Relaxed structures: TiIr3

In TiIr3, one Ti atom in 8 was replaced by Hf or Ta. All runs used one cell of 32 atoms, in which the atoms and the lattice relaxed.

TiIr3 (Pm-3m), relaxed in HSE12s:
{"group": "Pm-3m", "cell": {"a": 3.825}, "sites": [["Ir", "3c", 0, 0.5, 0.5], ["Ti", "1a", 0, 0, 0]]}

Hf substituting for Ti in TiIr3 (Pm-3m), 1 in 8, relaxed in r2SCAN:
{"group": "Pm-3m", "cell": {"a": 7.726}, "sites": [["Hf", "1a", 0, 0, 0], ["Ir", "12i", 0, 0.2534, 0.2534], ["Ir", "12j", 0.2504, 0.2504, 0.5], ["Ti", "1b", 0.5, 0.5, 0.5], ["Ti", "3c", 0, 0.5, 0.5], ["Ti", "3d", 0, 0, 0.5]]}

Hf substituting for Ti in TiIr3 (Pm-3m), 1 in 8, relaxed in PBEsol:
{"group": "Pm-3m", "cell": {"a": 7.691}, "sites": [["Hf", "1a", 0, 0, 0], ["Ir", "12i", 0, 0.2534, 0.2534], ["Ir", "12j", 0.2504, 0.2504, 0.5], ["Ti", "1b", 0.5, 0.5, 0.5], ["Ti", "3c", 0, 0.5, 0.5], ["Ti", "3d", 0, 0, 0.5]]}

Hf substituting for Ti in TiIr3 (Pm-3m), 1 in 8, relaxed in HSE06:
{"group": "Pm-3m", "cell": {"a": 7.695}, "sites": [["Hf", "1a", 0, 0, 0], ["Ir", "12i", 0, 0.2534, 0.2534], ["Ir", "12j", 0.2504, 0.2504, 0.5], ["Ti", "1b", 0.5, 0.5, 0.5], ["Ti", "3c", 0, 0.5, 0.5], ["Ti", "3d", 0, 0, 0.5]]}

Hf substituting for Ti in TiIr3 (Pm-3m), 1 in 8, relaxed in HSE12s:
{"group": "Pm-3m", "cell": {"a": 7.676}, "sites": [["Hf", "1a", 0, 0, 0], ["Ir", "12i", 0, 0.2535, 0.2535], ["Ir", "12j", 0.2504, 0.2504, 0.5], ["Ti", "1b", 0.5, 0.5, 0.5], ["Ti", "3c", 0, 0.5, 0.5], ["Ti", "3d", 0, 0, 0.5]]}

Ta substituting for Ti in TiIr3 (Pm-3m), 1 in 8, relaxed in r2SCAN:
{"group": "Pm-3m", "cell": {"a": 7.715}, "sites": [["Ir", "12i", 0, 0.2509, 0.2509], ["Ir", "12j", 0.25, 0.25, 0.5], ["Ta", "1a", 0, 0, 0], ["Ti", "1b", 0.5, 0.5, 0.5], ["Ti", "3c", 0, 0.5, 0.5], ["Ti", "3d", 0, 0, 0.5]]}

Ta substituting for Ti in TiIr3 (Pm-3m), 1 in 8, relaxed in PBEsol:
{"group": "Pm-3m", "cell": {"a": 7.68}, "sites": [["Ir", "12i", 0, 0.251, 0.251], ["Ir", "12j", 0.25, 0.25, 0.5], ["Ta", "1a", 0, 0, 0], ["Ti", "1b", 0.5, 0.5, 0.5], ["Ti", "3c", 0, 0.5, 0.5], ["Ti", "3d", 0, 0, 0.5]]}

Ta substituting for Ti in TiIr3 (Pm-3m), 1 in 8, relaxed in HSE06:
{"group": "Pm-3m", "cell": {"a": 7.682}, "sites": [["Ir", "12i", 0, 0.2509, 0.2509], ["Ir", "12j", 0.25, 0.25, 0.5], ["Ta", "1a", 0, 0, 0], ["Ti", "1b", 0.5, 0.5, 0.5], ["Ti", "3c", 0, 0.5, 0.5], ["Ti", "3d", 0, 0, 0.5]]}

Ta substituting for Ti in TiIr3 (Pm-3m), 1 in 8, relaxed in HSE12s:
{"group": "Pm-3m", "cell": {"a": 7.664}, "sites": [["Ir", "12i", 0, 0.2509, 0.2509], ["Ir", "12j", 0.25, 0.25, 0.5], ["Ta", "1a", 0, 0, 0], ["Ti", "1b", 0.5, 0.5, 0.5], ["Ti", "3c", 0, 0.5, 0.5], ["Ti", "3d", 0, 0, 0.5]]}
